Relaxed structures: BaSnO3

In BaSnO3, one Sn atom in 8 was replaced by Na, P or Sc. All runs used one cell of 40 atoms, in which the atoms and the lattice relaxed.

BaSnO3 (Pm-3m), relaxed in PBEsol (our DFT code):
{"group": "Pm-3m", "cell": {"a": 4.122}, "sites": [["Ba", "1a", 0, 0, 0], ["O", "3c", 0, 0.5, 0.5], ["Sn", "1b", 0.5, 0.5, 0.5]]}

Na substituting for Sn in BaSnO3 (Pm-3m), 1 in 8, spin-polarized, relaxed in PBEsol (our DFT code):
{"group": "Pm-3m", "cell": {"a": 8.312}, "sites": [["Ba", "8g", 0.2455, 0.2455, 0.2455], ["Na", "1a", 0, 0, 0], ["O", "6e", 0, 0, 0.2639], ["O", "6f", 0.2507, 0.5, 0.5], ["O", "12h", 0, 0.2531, 0.5], ["Sn", "1b", 0.5, 0.5, 0.5], ["Sn", "3c", 0, 0.5, 0.5], ["Sn", "3d", 0, 0, 0.5]]}

Na substituting for Sn in BaSnO3 (Pm-3m), 1 in 8, spin-polarized, relaxed in r2SCAN (VASP):
{"group": "Pm-3m", "cell": {"a": 8.341}, "sites": [["Ba", "8g", 0.2462, 0.2462, 0.2462], ["Na", "1a", 0, 0, 0], ["O", "6e", 0, 0, 0.2644], ["O", "6f", 0.2505, 0.5, 0.5], ["O", "12h", 0, 0.253, 0.5], ["Sn", "1b", 0.5, 0.5, 0.5], ["Sn", "3c", 0, 0.5, 0.5], ["Sn", "3d", 0, 0, 0.5]]}

P substituting for Sn in BaSnO3 (Pm-3m), 1 in 8, spin-polarized, relaxed in PBEsol (our DFT code):
40
Lattice="8.3511 0.0152 0.0305 0.0152 8.1604 0.0152 0.0305 0.0152 8.3511" pbc="T T T"
Ba 4.226 0.049 0.037
O 1.956 1.866 0.148
Ba 4.191 4.048 0.076
O 2.099 6.219 0.075
P 1.699 1.968 1.711
O 6.286 0.022 1.995
O 0.136 1.866 1.968
O 2.023 3.46 2.035
Sn 6.275 2.066 2.097
O 4.323 2.167 2.099
O 4.178 6.069 2.126
O 0.063 6.219 2.111
Sn 2.105 6.263 2.116
O 2.19 0.535 2.201
O 6.554 4.097 2.211
Sn 6.3 6.14 2.151
Ba 4.105 3.967 4.117
Ba 0.025 0.049 4.238
Ba 4.148 0.171 4.16
O 6.391 1.973 4.203
Ba 0.064 4.048 4.203
O 2.114 6.069 4.19
O 6.294 6.273 4.203
O 2.087 2.167 4.335
O 6.17 4.102 6.181
O 1.983 0.022 6.298
Sn 2.085 2.066 6.287
Sn 6.288 2.08 6.3
Sn 2.139 6.14 6.312
Sn 6.244 6.139 6.256
O 8.37 6.064 6.299
O 4.192 6.273 6.306
O 6.357 0.036 6.369
O 4.192 1.973 6.403
O 8.36 2.167 6.382
O 2.2 4.097 6.565
Ba 8.316 4.174 8.328
Ba 8.275 8.111 8.287
O 6.37 2.167 8.372
O 6.288 6.064 8.382

Sc substituting for Sn in BaSnO3 (Pm-3m), 1 in 8, spin-polarized, relaxed in PBEsol (our DFT code):
{"group": "Pm-3m", "cell": {"a": 8.256}, "sites": [["Ba", "8g", 0.2485, 0.2485, 0.2485], ["O", "6e", 0, 0, 0.2533], ["O", "6f", 0.2504, 0.5, 0.5], ["O", "12h", 0, 0.2513, 0.5], ["Sc", "1a", 0, 0, 0], ["Sn", "1b", 0.5, 0.5, 0.5], ["Sn", "3c", 0, 0.5, 0.5], ["Sn", "3d", 0, 0, 0.5]]}

Sc substituting for Sn in BaSnO3 (Pm-3m), 1 in 8, spin-polarized, relaxed in r2SCAN (VASP):
{"group": "Pm-3m", "cell": {"a": 8.289}, "sites": [["Ba", "8g", 0.2486, 0.2486, 0.2486], ["O", "6e", 0, 0, 0.2544], ["O", "6f", 0.2504, 0.5, 0.5], ["O", "12h", 0, 0.2514, 0.5], ["Sc", "1a", 0, 0, 0], ["Sn", "1b", 0.5, 0.5, 0.5], ["Sn", "3c", 0, 0.5, 0.5], ["Sn", "3d", 0, 0, 0.5]]}
